Crystal record: RbInS2 (I-4m2)

RbInS2 was modelled from KInS2 (I-4m2) by replacing K by Rb.

We optimised the atoms and lattice with plane-wave r2SCAN in VASP, keeping the symmetry. We then ran the hybrid HSE06 (VASP) on the result.

Computing times, on virtual CPUs of a shared Intel Xeon server
Method | k-points | One run
r2SCAN (VASP) | 8×8×8 | 78 s on 1 CPU
mBJ (VASP) | 8×8×8 | 77 s on 1 CPU
LMBJ (VASP) | 8×8×8 | 86 s on 1 CPU
HSE06 (VASP) | 4×4×4 | 2.6 min on 2 CPUs
DSH (VASP) | 4×4×4 | 3.7 min on 2 CPUs
RPA@r2SCAN (VASP) | n/a | 62 min on 8 CPUs
One run is the wall time to compute the 4-atom cell from scratch, at fixed geometry with those k-points, plus any analysis of its bands, orbitals and charges, which differs between methods. One run of DSH (VASP) leaves out the run for its permittivity. The RPA's time for a cell covers about twenty starts of its program, on the primitive cell and several k-meshes, which count as one run.

The formation energy's elemental references include the S8 molecule. For the thermal conductivity, force constants were fitted to randomly displaced supercells, with k-meshes of their own, for the phonons' Boltzmann equation with three-phonon, four-phonon and isotope scattering. The crystal is perfect, ordered and at its 0 K volume, and conduction and scattering by electrons are left out. With r2SCAN or PBEsol, half of about 90 measured crystals came within a fifth and nine in ten within a factor of 2, not counting the softest and most anharmonic, for which no value is given. Where no program gave Born charges under r2SCAN, PBEsol's were used, which in eleven tests changed a value by up to 4%. A learned potential lacks long-range dipole forces, and is typically 10 to 25% from DFT.

data_RbInS2
_symmetry_space_group_name_H-M 'I-4m2'
_symmetry_Int_Tables_number 119
_cell_length_a 3.928
_cell_length_b 3.928
_cell_length_c 14.321
_cell_angle_alpha 90
_cell_angle_beta 90
_cell_angle_gamma 90
loop_
_atom_site_label
_atom_site_fract_x
_atom_site_fract_y
_atom_site_fract_z
S1 0 0 0.3567
Rb1 0 0 0
In1 0.5 0 0.25

Band gap (eV): r2SCAN gives 2.06, HSE06 gives 2.67
Formation energy (eV/atom): r2SCAN gives −1.135
Volume per atom (Å³): r2SCAN gives 27.61
Mean lattice thermal conductivity at 300 K (W/(m K)): r2SCAN gives 2.73

In r2SCAN the gap is indirect; the valence edge is mainly S p; the conduction edge is mainly In s, S s and S p. The hybrid DSH in the program VASP disagrees on the band gap, giving 3.43 eV.

A sample of this composition has been made, with a cell that fits C2/c (Huang et al., 2005).

At 0 K, r2SCAN finds no imaginary vibration at the zone centre. The RPA's numerical error is about 5 meV per atom in a crystal with a clear gap and 15 in one without, or at times three times that, so it doesn't resolve smaller differences. In RPA@r2SCAN (VASP), at the r2SCAN geometry, this crystal's formation energy from the elements is −1.199 eV/atom.